Relaxed structures: Sr2InSn

In Sr2InSn, one Sr atom in 16 (next to 4 In and 3 Sn) was replaced by Ca, La or Hf. All runs used one cell of 32 atoms, in which the atoms and the lattice relaxed.

Sr2InSn (P21/m), relaxed in PBEsol:
{"group": "P2_1/m", "cell": {"a": 6.563, "b": 4.627, "c": 9.509, "beta": 108.1}, "sites": [["In", "2e", 0.3669, 0.25, 0.7125], ["Sn", "2e", 0.1425, 0.75, 0.7867], ["Sr", "2e", 0.2054, 0.75, 0.4286], ["Sr", "2e", 0.2871, 0.25, 0.0679]]}

Sr2InSn (P21/m), relaxed in HSE12s:
{"group": "P2_1/m", "cell": {"a": 6.661, "b": 4.677, "c": 9.688, "beta": 107.69}, "sites": [["In", "2e", 0.3658, 0.25, 0.7133], ["Sn", "2e", 0.1454, 0.75, 0.786], ["Sr", "2e", 0.2044, 0.75, 0.4276], ["Sr", "2e", 0.2861, 0.25, 0.0671]]}

Sr2InSn (P21/m), relaxed in HSE06:
{"group": "P2_1/m", "cell": {"a": 6.655, "b": 4.674, "c": 9.674, "beta": 107.76}, "sites": [["In", "2e", 0.3661, 0.25, 0.7132], ["Sn", "2e", 0.1454, 0.75, 0.786], ["Sr", "2e", 0.2044, 0.75, 0.4276], ["Sr", "2e", 0.2862, 0.25, 0.0672]]}

Ca substituting for Sr (next to 4 In and 3 Sn) in Sr2InSn (P21/m), 1 in 16, relaxed in r2SCAN:
32
Lattice="3.6732 0 9.1576 -6.619 9.3329 -0.0129 -6.619 -9.3329 -0.0129" pbc="T T T"
Sr -4.918 -3.496 0.619
Sr -11.537 1.163 0.606
Sr -4.908 1.175 0.603
Sr -4.908 5.824 0.603
Sn -8.219 1.177 1.944
Sn -8.219 5.823 1.944
Sn -8.165 -3.522 1.962
Sn -1.546 1.189 1.975
In -3.333 -5.833 2.645
In -9.878 -1.185 2.611
In -3.259 -1.149 2.624
In -3.251 3.5 2.634
Ca -6.585 -5.833 3.918
Sr -6.522 -1.166 3.907
Sr 0.097 -1.167 3.92
Sr -6.533 3.5 3.904
Sr -3.048 -3.505 5.224
Sr -9.667 1.171 5.211
Sr -3.031 1.172 5.225
Sr -3.031 5.827 5.225
In -6.285 -3.522 6.475
In -6.293 1.164 6.511
In 0.334 1.189 6.488
In -6.293 5.836 6.511
Sn -1.363 -5.833 7.195
Sn -7.984 -1.174 7.171
Sn -1.365 -1.159 7.184
Sn -1.356 3.5 7.167
Sr -4.638 -5.833 8.523
Sr -4.651 -1.179 8.52
Sr 1.968 -1.154 8.533
Sr -4.655 3.5 8.527

Ca substituting for Sr (next to 4 In and 3 Sn) in Sr2InSn (P21/m), 1 in 16, relaxed in PBEsol:
32
Lattice="3.6091 0 8.998 -6.5458 9.2411 0.0043 -6.5458 -9.2411 0.0043" pbc="T T T"
Sr -4.87 -3.462 0.624
Sr -11.416 1.151 0.629
Sr -4.861 1.165 0.611
Sr -4.861 5.766 0.611
Sn -8.069 -3.489 1.95
Sn -8.125 1.166 1.929
Sn -1.523 1.179 1.945
Sn -8.125 5.764 1.929
In -3.309 -5.776 2.613
In -9.78 -1.173 2.596
In -3.234 -1.137 2.592
In -3.229 3.465 2.601
Ca -6.514 -5.776 3.873
Sr -6.452 -1.152 3.859
Sr 0.093 -1.158 3.855
Sr -6.465 3.465 3.858
Sr -3.033 -3.47 5.146
Sr -3.019 1.16 5.147
Sr -3.019 5.771 5.147
Sr -9.579 1.159 5.15
In -6.228 -3.488 6.38
In -6.234 1.152 6.419
In 0.317 1.177 6.376
In -6.234 5.779 6.419
Sn -1.374 -5.776 7.084
Sn -7.922 -1.164 7.077
Sn -1.377 -1.146 7.073
Sn -1.37 3.465 7.057
Sr -4.604 -5.776 8.39
Sr -4.616 -1.17 8.388
Sr 1.93 -1.14 8.384
Sr -4.619 3.465 8.394

Ca substituting for Sr (next to 4 In and 3 Sn) in Sr2InSn (P21/m), 1 in 16, relaxed in HSE12s:
32
Lattice="3.6932 0 9.2025 -6.6432 9.3409 -0.0178 -6.6432 -9.3409 -0.0178" pbc="T T T"
Sr -4.944 -3.499 0.616
Sr -11.588 1.164 0.598
Sr -4.935 1.175 0.602
Sr -4.935 5.831 0.602
Sn -8.206 -3.522 1.963
Sn -8.261 1.178 1.951
Sn -1.563 1.186 1.981
Sn -8.261 5.828 1.951
In -3.337 -5.838 2.649
In -9.908 -1.186 2.612
In -3.265 -1.15 2.63
In -3.257 3.503 2.636
Ca -6.595 -5.838 3.921
Sr -6.541 -1.167 3.912
Sr 0.102 -1.169 3.93
Sr -6.551 3.503 3.909
Sr -9.7 1.171 5.238
Sr -3.056 -3.506 5.255
Sr -3.041 1.174 5.255
Sr -3.041 5.832 5.255
In -6.307 -3.523 6.51
In -6.316 1.166 6.541
In 0.336 1.188 6.528
In -6.316 5.84 6.541
Sn -1.351 -5.838 7.224
Sn -7.996 -1.176 7.195
Sn -1.353 -1.16 7.213
Sn -1.344 3.503 7.201
Sr -4.64 -5.838 8.56
Sr -4.653 -1.178 8.555
Sr 1.99 -1.157 8.573
Sr -4.658 3.503 8.565

Ca substituting for Sr (next to 4 In and 3 Sn) in Sr2InSn (P21/m), 1 in 16, relaxed in HSE06:
32
Lattice="3.6855 0 9.184 -6.6372 9.3339 -0.0145 -6.6372 -9.3339 -0.0145" pbc="T T T"
Sr -4.94 -3.496 0.617
Sr -11.577 1.162 0.603
Sr -4.93 1.174 0.603
Sr -4.93 5.826 0.603
Sn -8.199 -3.52 1.965
Sn -8.254 1.177 1.951
Sn -1.561 1.186 1.979
Sn -8.254 5.823 1.951
In -3.339 -5.834 2.646
In -9.902 -1.185 2.613
In -3.265 -1.148 2.628
In -3.258 3.5 2.634
Ca -6.593 -5.834 3.917
Sr -6.537 -1.165 3.909
Sr 0.101 -1.168 3.923
Sr -6.547 3.5 3.905
Sr -3.057 -3.504 5.247
Sr -9.694 1.171 5.232
Sr -3.04 1.173 5.247
Sr -3.04 5.827 5.247
In -6.302 -3.521 6.499
In -6.311 1.165 6.532
In 0.335 1.188 6.513
In -6.311 5.836 6.532
Sn -1.354 -5.834 7.213
Sn -7.993 -1.175 7.186
Sn -1.356 -1.159 7.2
Sn -1.347 3.5 7.188
Sr -4.641 -5.834 8.547
Sr -4.653 -1.178 8.542
Sr 1.984 -1.156 8.557
Sr -4.659 3.5 8.551

La substituting for Sr (next to 4 In and 3 Sn) in Sr2InSn (P21/m), 1 in 16, relaxed in r2SCAN:
32
Lattice="3.6882 0 9.1972 -6.6187 9.3228 -0.0239 -6.6187 -9.3228 -0.0239" pbc="T T T"
Sr -4.904 -3.495 0.591
Sr -11.523 1.164 0.567
Sr -4.899 1.189 0.595
Sr -4.899 5.803 0.595
Sn -8.211 1.179 1.93
Sn -8.211 5.813 1.93
Sn -8.138 -3.523 1.975
Sn -1.52 1.192 1.999
In -9.874 -1.176 2.598
In -3.256 -1.155 2.622
In -3.338 -5.827 2.655
In -3.242 3.496 2.675
La -6.59 -5.827 3.938
Sr -6.52 -1.159 3.913
Sr 0.099 -1.172 3.937
Sr -6.533 3.496 3.908
Sr -3.021 -3.497 5.245
Sr -3.03 1.147 5.241
Sr -9.64 1.167 5.221
Sr -3.03 5.845 5.241
In -6.29 -3.512 6.456
In -6.278 1.163 6.522
In 0.329 1.182 6.48
In -6.278 5.829 6.522
Sn -1.354 -5.827 7.218
Sn -7.968 -1.17 7.202
Sn -1.35 -1.16 7.226
Sn -1.365 3.496 7.163
Sr -4.635 -5.827 8.547
Sr -4.644 3.496 8.549
Sr -4.645 -1.183 8.553
Sr 1.973 -1.148 8.577

La substituting for Sr (next to 4 In and 3 Sn) in Sr2InSn (P21/m), 1 in 16, relaxed in PBEsol:
32
Lattice="3.6252 0 9.041 -6.5458 9.2246 -0.0074 -6.5458 -9.2246 -0.0074" pbc="T T T"
Sr -4.857 -3.461 0.599
Sr -11.403 1.155 0.592
Sr -4.851 1.183 0.602
Sr -4.851 5.736 0.602
Sn -8.117 1.17 1.915
Sn -8.117 5.749 1.915
Sn -8.042 -3.489 1.967
Sn -1.497 1.183 1.975
In -3.317 -5.765 2.625
In -9.777 -1.165 2.579
In -3.231 -1.141 2.587
In -3.216 3.459 2.651
La -6.515 -5.765 3.891
Sr 0.095 -1.164 3.873
Sr -6.45 -1.142 3.865
Sr -6.466 3.459 3.863
Sr -3.007 -3.459 5.167
Sr -3.017 1.13 5.165
Sr -9.553 1.153 5.16
Sr -3.017 5.788 5.165
In -6.236 -3.474 6.354
In -6.22 1.15 6.433
In 0.31 1.167 6.362
In -6.22 5.768 6.433
Sn -1.377 3.459 7.044
Sn -1.367 -5.765 7.109
Sn -7.905 -1.16 7.114
Sn -1.36 -1.147 7.121
Sr -4.601 -5.765 8.417
Sr -4.611 -1.173 8.425
Sr 1.935 -1.133 8.433
Sr -4.608 3.459 8.418

La substituting for Sr (next to 4 In and 3 Sn) in Sr2InSn (P21/m), 1 in 16, relaxed in HSE12s:
32
Lattice="3.7052 0 9.2345 -6.6425 9.3253 -0.0267 -6.6425 -9.3253 -0.0267" pbc="T T T"
Sr -4.931 -3.493 0.589
Sr -11.573 1.162 0.562
Sr -4.923 1.191 0.592
Sr -4.923 5.803 0.592
Sn -8.254 1.182 1.936
Sn -8.254 5.812 1.936
Sn -8.173 -3.525 1.986
Sn -1.53 1.194 2.013
In -9.9 -1.178 2.601
In -3.258 -1.153 2.627
In -3.35 -5.828 2.66
In -3.246 3.497 2.684
La -6.617 -5.828 3.944
Sr -6.538 -1.159 3.92
Sr 0.105 -1.172 3.946
Sr -6.554 3.497 3.912
Sr -9.677 1.168 5.246
Sr -3.034 -3.5 5.272
Sr -3.041 1.145 5.269
Sr -3.041 5.849 5.269
In -6.315 -3.515 6.48
In -6.303 1.163 6.549
In 0.328 1.183 6.507
In -6.303 5.831 6.549
Sn -1.344 -5.828 7.243
Sn -7.982 -1.17 7.223
Sn -1.34 -1.161 7.25
Sn -1.357 3.497 7.181
Sr -4.639 -5.828 8.58
Sr -4.649 -1.186 8.585
Sr 1.994 -1.145 8.612
Sr -4.65 3.497 8.581

La substituting for Sr (next to 4 In and 3 Sn) in Sr2InSn (P21/m), 1 in 16, relaxed in HSE06:
32
Lattice="3.6981 0 9.2171 -6.6362 9.3187 -0.0241 -6.6362 -9.3187 -0.0241" pbc="T T T"
Sr -4.926 -3.492 0.59
Sr -11.562 1.162 0.566
Sr -4.919 1.192 0.592
Sr -4.919 5.797 0.592
Sn -8.247 1.181 1.935
Sn -8.247 5.808 1.935
Sn -8.164 -3.523 1.988
Sn -1.528 1.194 2.012
In -9.894 -1.178 2.599
In -3.258 -1.152 2.624
In -3.351 -5.824 2.659
In -3.244 3.495 2.685
La -6.615 -5.824 3.941
Sr -6.533 -1.158 3.916
Sr 0.103 -1.172 3.94
Sr -6.55 3.495 3.908
Sr -9.67 1.167 5.24
Sr -3.034 -3.497 5.264
Sr -3.04 1.143 5.261
Sr -3.04 5.846 5.261
In -6.309 -3.512 6.468
In -6.298 1.162 6.54
In 0.327 1.183 6.492
In -6.298 5.827 6.54
Sn -1.345 -5.824 7.23
Sn -7.978 -1.169 7.215
Sn -1.342 -1.161 7.239
Sn -1.36 3.495 7.167
Sr -4.639 -5.824 8.568
Sr -4.648 -1.186 8.571
Sr 1.988 -1.144 8.596
Sr -4.65 3.495 8.568

Hf substituting for Sr (next to 4 In and 3 Sn) in Sr2InSn (P21/m), 1 in 16, relaxed in r2SCAN:
32
Lattice="3.6754 0 9.1147 -6.556 9.2621 -0.0398 -6.556 -9.2621 -0.0398" pbc="T T T"
Sr -11.401 1.116 0.519
Sr -4.845 -3.431 0.559
Sr -4.843 1.205 0.56
Sr -4.843 5.741 0.56
Sn -8.209 1.211 1.918
Sn -8.209 5.735 1.918
Sn -7.905 -3.595 2.027
Sn -1.349 1.279 2.066
In -9.738 -1.232 2.56
In -3.182 -1.083 2.599
In -3.585 -5.789 2.716
In -3.149 3.473 2.7
Sr -6.488 3.473 3.848
Hf -6.73 -5.789 3.916
Sr 0.123 -1.181 3.897
Sr -6.433 -1.134 3.857
Sr -2.972 -3.472 5.202
Sr -2.988 1.136 5.188
Sr -9.528 1.156 5.162
Sr -2.988 5.811 5.188
In -6.169 -3.587 6.251
In 0.387 1.271 6.291
In -6.186 1.146 6.44
In -6.186 5.801 6.44
Sn -1.333 3.473 6.993
Sn -7.866 -1.198 7.075
Sn -1.31 -1.118 7.115
Sn -1.314 -5.789 7.151
Sr -4.521 -5.789 8.446
Sr -4.587 -1.225 8.447
Sr 1.969 -1.091 8.486
Sr -4.613 3.473 8.468

Hf substituting for Sr (next to 4 In and 3 Sn) in Sr2InSn (P21/m), 1 in 16, relaxed in PBEsol:
32
Lattice="3.6188 0 8.9718 -6.4857 9.1597 -0.0269 -6.4857 -9.1597 -0.0269" pbc="T T T"
Sr -11.284 1.098 0.534
Sr -4.798 -3.388 0.561
Sr -4.8 1.204 0.563
Sr -4.8 5.665 0.563
Sn -8.127 1.211 1.901
Sn -8.127 5.659 1.901
Sn -7.808 -3.561 2.024
Sn -1.322 1.271 2.051
In -9.636 -1.225 2.538
In -3.15 -1.065 2.565
In -3.587 -5.725 2.695
In -3.134 3.435 2.673
Sr 0.124 -1.181 3.83
Sr -6.362 -1.109 3.803
Sr -6.422 3.435 3.808
Hf -6.647 -5.725 3.877
Sr -2.95 -3.429 5.132
Sr -9.436 1.139 5.105
Sr -2.976 1.12 5.117
Sr -2.976 5.75 5.117
In -6.112 -3.544 6.141
In 0.374 1.254 6.168
In -6.123 1.131 6.361
In -6.123 5.739 6.361
Sn -1.344 3.435 6.884
Sn -7.795 -1.194 6.986
Sn -1.309 -1.096 7.013
Sn -1.323 -5.725 7.055
Sr -4.493 -5.725 8.323
Sr -4.545 -1.221 8.333
Sr -4.572 3.435 8.343
Sr 1.941 -1.069 8.36

Hf substituting for Sr (next to 4 In and 3 Sn) in Sr2InSn (P21/m), 1 in 16, relaxed in HSE12s:
32
Lattice="3.6938 0 9.1508 -6.5792 9.2623 -0.0439 -6.5792 -9.2623 -0.0439" pbc="T T T"
Sr -11.449 1.108 0.509
Sr -4.87 -3.424 0.553
Sr -4.868 1.208 0.554
Sr -4.868 5.739 0.554
Sn -8.259 1.218 1.926
Sn -8.259 5.729 1.926
Sn -7.932 -3.595 2.039
Sn -1.352 1.279 2.083
In -9.763 -1.237 2.565
In -3.184 -1.079 2.609
In -3.606 -5.789 2.722
In -3.154 3.473 2.705
Hf -6.75 -5.789 3.919
Sr 0.128 -1.188 3.903
Sr -6.451 -1.128 3.86
Sr -6.509 3.473 3.851
Sr -2.979 -3.471 5.23
Sr -2.995 1.136 5.213
Sr -9.558 1.156 5.187
Sr -2.995 5.811 5.213
In -6.191 -3.585 6.268
In 0.388 1.27 6.312
In -6.207 1.147 6.464
In -6.207 5.8 6.464
Sn -1.328 3.473 7.011
Sn -7.875 -1.199 7.088
Sn -1.296 -1.117 7.132
Sn -1.304 -5.789 7.177
Sr -4.524 -5.789 8.477
Sr -4.588 -1.228 8.476
Sr 1.991 -1.088 8.52
Sr -4.62 3.473 8.5

Hf substituting for Sr (next to 4 In and 3 Sn) in Sr2InSn (P21/m), 1 in 16, relaxed in HSE06:
32
Lattice="3.6869 0 9.1352 -6.5726 9.2569 -0.0415 -6.5726 -9.2569 -0.0415" pbc="T T T"
Sr -11.438 1.107 0.512
Sr -4.865 -3.422 0.553
Sr -4.863 1.206 0.555
Sr -4.863 5.736 0.555
Sn -8.251 1.217 1.926
Sn -8.251 5.725 1.926
Sn -7.923 -3.593 2.038
Sn -1.35 1.279 2.08
In -9.757 -1.235 2.565
In -3.184 -1.079 2.607
In -3.609 -5.786 2.719
In -3.152 3.471 2.704
Sr -6.503 3.471 3.848
Hf -6.744 -5.786 3.914
Sr 0.126 -1.187 3.897
Sr -6.446 -1.127 3.856
Sr -2.978 -3.47 5.223
Sr -2.993 1.134 5.205
Sr -9.551 1.156 5.181
Sr -2.993 5.809 5.205
In -6.184 -3.585 6.259
In 0.388 1.27 6.301
In -6.201 1.146 6.455
In -6.201 5.797 6.455
Sn -1.329 3.471 7.001
Sn -7.871 -1.197 7.08
Sn -1.298 -1.117 7.122
Sn -1.306 -5.786 7.167
Sr -4.523 -5.786 8.466
Sr -4.588 -1.228 8.465
Sr 1.985 -1.086 8.506
Sr -4.619 3.471 8.488
